Crystal record: Mn7OsRu8Sn8 (I4/mmm)

The starting structure is that of Ru9Zn7Sb8 (Fm-3m), with Zn replaced by Mn, Sb replaced by Sn, and the Ru on one of its sites replaced by Os.

Method
VASP relaxed the atoms and the lattice in PBE, with PBE PAW potentials (Mn_pv, Ru_pv, Sn_d, Os), a 520 eV cutoff, Gaussian smearing of 0.1 eV and 4×4×4 k-points along the computed cell's own vectors. The spins are collinear and spin–orbit coupling is left out, so no moment has an orbital part. An atom's moment is the part within a sphere round it, so the atoms' moments needn't add up to the cell's. In a test, such moments on V to Ni lay typically 0.2 to 0.4 μB from measured ordered moments. In a test, a search of spin orders like the one below ended with antiparallel spins for three in four known antiferromagnets, and with parallel ones for seven in eight ferromagnets.

Computing times, on virtual CPUs of a shared Intel Xeon server
Method | k-points | Work | Runs | Total CPU time
PBE (VASP) | 4×4×4 | 1 cell of 24 atoms, relaxed | 8 | 10 h
A total includes any relaxation, mostly from another method's geometry, and further runs for band edges, spin states, other properties or references, whose cells and meshes can differ.

The relaxed crystal lies within 0.1 Å of the higher symmetry Fm-3m. In a test of crystals so near a higher symmetry, about one in twenty had stopped over 1 meV per atom short of its minimum. The PBE formation energy is against the pure elements, each relaxed by the same method, and has no fitted corrections. In a test on known compounds, such values lay typically 0.05 eV per atom from measured enthalpies, and over 0.18 in one case of ten.

Results
Property | Method and value
Net spin moment of the 24-atom cell | PBE gives 2.07 μB
Formation energy | PBE gives 0.124 eV/atom
Volume | PBE gives 18.02 Å³ per atom

In PBE the state given has antiparallel spins that don't cancel, and no gap or one of under 0.1 eV. Its spins started with sizes of 4 μB on Mn. The crystal was first relaxed from a start with parallel spins, and two other patterns of signs were then tried at that geometry. The lower lay 38 meV per atom of Mn below the first state, so it was relaxed in its turn and is the one given. The first had antiparallel spins that don't cancel, with a net moment of 18.40 μB for this cell. An order that wasn't tried may lie lower. The relaxation kept the symmetry of the atoms and their starting spins. Any distortions of under 0.02 Å were then averaged out. The crystal started in the space group Fm-3m and ended in I4/mmm. That change may belong to this one state at 0 K, and need not be seen in a sample.

As the formation energy is positive, the crystal is unstable against its elements in this method.

Structure
The crystal is tetragonal (I4/mmm). Its 24-atom cell in POSCAR format:
Mn7OsRu8Sn8
1.0
0 5.9964 6.0128
5.9964 0 6.0128
5.9964 5.9964 0
Mn Ru Sn Os
7 8 8 1
Direct
0.5 0 0
0 0.5 0.5
0 0.5 0
0 0 0.5
0.5 0 0.5
0.5 0.5 0
0 0 0
0.1203 0.1203 0.121
0.1203 0.1203 0.6384
0.6384 0.121 0.1203
0.121 0.6384 0.1203
0.8797 0.8797 0.879
0.8797 0.8797 0.3616
0.879 0.3616 0.8797
0.3616 0.879 0.8797
0.7202 0.2798 0.2798
0.2798 0.7202 0.7202
0.2798 0.7202 0.2798
0.2802 0.2802 0.7198
0.7202 0.2798 0.7202
0.7198 0.7198 0.2802
0.25 0.25 0.25
0.75 0.75 0.75
0.5 0.5 0.5

Spin moments in μB, in the same order of atoms:
PBE: 3.46 3.46 3.46 −3.42 3.46 −3.42 −2.73 −0.21 −0.21 −0.21 −0.21 −0.21 −0.21 −0.21 −0.21 −0.03 −0.03 −0.03 −0.06 −0.03 −0.06 −0.05 −0.05 −0.07